Crystal record: Fe2NiB (Pnma)

The starting structure is Materials Project mp-1105860.

Method
VASP relaxed the atoms and the lattice in PBE, with PBE PAW potentials (B, Fe_pv, Ni_pv), a 520 eV cutoff, Gaussian smearing of 0.1 eV and 5×4×6 k-points along the computed cell's own vectors. The spins are collinear and spin–orbit coupling is left out, so no moment has an orbital part. An atom's moment is the part within a sphere round it, so the atoms' moments needn't add up to the cell's. In a test, such moments on V to Ni lay typically 0.2 to 0.4 μB from measured ordered moments. In a test, a search of spin orders like the one below ended with antiparallel spins for three in four known antiferromagnets, and with parallel ones for seven in eight ferromagnets.

Computing times, on virtual CPUs of a shared Intel Xeon server
Method | k-points | Work | Runs | Total CPU time
PBE (VASP) | 5×4×6 | 1 cell of 16 atoms, relaxed | 5 | 2.1 h
A total includes any relaxation, mostly from another method's geometry, and further runs for band edges, spin states, other properties or references, whose cells and meshes can differ.

The PBE formation energy is against the pure elements, each relaxed by the same method, and has no fitted corrections. In a test on known compounds, such values lay typically 0.05 eV per atom from measured enthalpies, and over 0.18 in one case of ten. It doesn't show whether the crystal is stable against other compounds.

Results
Property | Method and value
Net spin moment of the 16-atom cell | PBE gives 17.08 μB
Formation energy | PBE gives −0.209 eV/atom
Volume | PBE gives 9.69 Å³ per atom

In PBE the state given has parallel spins, and no gap or one of under 0.1 eV. Its spins started with sizes of 3 μB on Fe and 1.5 μB on Ni. The crystal was first relaxed from a start with parallel spins, and two other patterns of signs were then tried at that geometry. The first state is the one given. The nearest other had antiparallel spins that cancel, and lay 134 meV per atom of Fe or Ni above it. An order that wasn't tried may lie lower. The relaxation kept the symmetry of the atoms and their starting spins. Any distortions of under 0.02 Å were then averaged out.

Structure
The crystal is orthorhombic, Pnma (No. 62), with a = 5.338 Å, b = 6.580 Å, c = 4.414 Å. These and the sites are of the conventional cell, and the computed one has 16 atoms.

Element | Site | Position | Spin moment in PBE (μB)
B | 4c | 0.3760, 1/4, 0.4458 | −0.12
Fe | 8d | 0.1796, 0.0609, 0.1483 | 2.06
Ni | 4c | 0.0274, 1/4, 0.6316 | 0.36